Relaxed structures: Sc4RuZn

One point defect at a time was put into Sc4RuZn: Ru-on-Sc antisite (4-fold site); Zn-on-Ru antisite. The perfect cell has 24 atoms. Its lattice was held, and the atoms relaxed.

A neutral Ru-on-Sc antisite (4-fold site) in Sc4RuZn (P4/mmm), 24-atom cell, spin-polarized, relaxed in r2SCAN:
{"group": "I4mm", "cell": {"a": 6.527, "c": 22.906}, "sites": [["Ru", "2a", 0, 0, 0.0047], ["Ru", "2a", 0, 0, 0.1556], ["Ru", "2a", 0, 0, 0.5041], ["Ru", "4b", 0, 0.5, 0.0054], ["Sc", "2a", 0, 0, 0.3312], ["Sc", "2a", 0, 0, 0.6765], ["Sc", "2a", 0, 0, 0.8141], ["Sc", "4b", 0, 0.5, 0.1731], ["Sc", "4b", 0, 0.5, 0.3205], ["Sc", "8c", 0.2446, 0.2446, 0.0734], ["Sc", "8c", 0.2494, 0.2494, 0.9391], ["Zn", "8c", 0.2124, 0.2124, 0.2414]]}

A neutral Ru-on-Sc antisite (4-fold site) in Sc4RuZn (P4/mmm), 24-atom cell, spin-polarized, relaxed in PBEsol (doubtful):
{"group": "I4mm", "cell": {"a": 6.458, "c": 22.595}, "sites": [["Ru", "2a", 0, 0, 0.0048], ["Ru", "2a", 0, 0, 0.1539], ["Ru", "2a", 0, 0, 0.5032], ["Ru", "4b", 0, 0.5, 0.0058], ["Sc", "2a", 0, 0, 0.3294], ["Sc", "2a", 0, 0, 0.6831], ["Sc", "2a", 0, 0, 0.8193], ["Sc", "4b", 0, 0.5, 0.1716], ["Sc", "4b", 0, 0.5, 0.3193], ["Sc", "8c", 0.244, 0.244, 0.0736], ["Sc", "8c", 0.2495, 0.2495, 0.9387], ["Zn", "8c", 0.2122, 0.2122, 0.2409]]}

A neutral Zn-on-Ru antisite in Sc4RuZn (P4/mmm), 24-atom cell, relaxed in r2SCAN:
{"group": "I4/mmm", "cell": {"a": 6.527, "c": 22.906}, "sites": [["Ru", "2b", 0, 0, 0.5], ["Ru", "4c", 0, 0.5, 0], ["Sc", "4e", 0, 0, 0.1779], ["Sc", "4e", 0, 0, 0.3225], ["Sc", "8g", 0, 0.5, 0.1776], ["Sc", "16m", 0.2458, 0.2458, 0.4329], ["Zn", "2a", 0, 0, 0], ["Zn", "8f", 0.25, 0.25, 0.25]]}

A neutral Zn-on-Ru antisite in Sc4RuZn (P4/mmm), 24-atom cell, relaxed in PBEsol:
{"group": "I4/mmm", "cell": {"a": 6.458, "c": 22.595}, "sites": [["Ru", "2b", 0, 0, 0.5], ["Ru", "4c", 0, 0.5, 0], ["Sc", "4e", 0, 0, 0.1769], ["Sc", "4e", 0, 0, 0.3231], ["Sc", "8g", 0, 0.5, 0.1769], ["Sc", "16m", 0.2457, 0.2457, 0.4323], ["Zn", "2a", 0, 0, 0], ["Zn", "8f", 0.25, 0.25, 0.25]]}
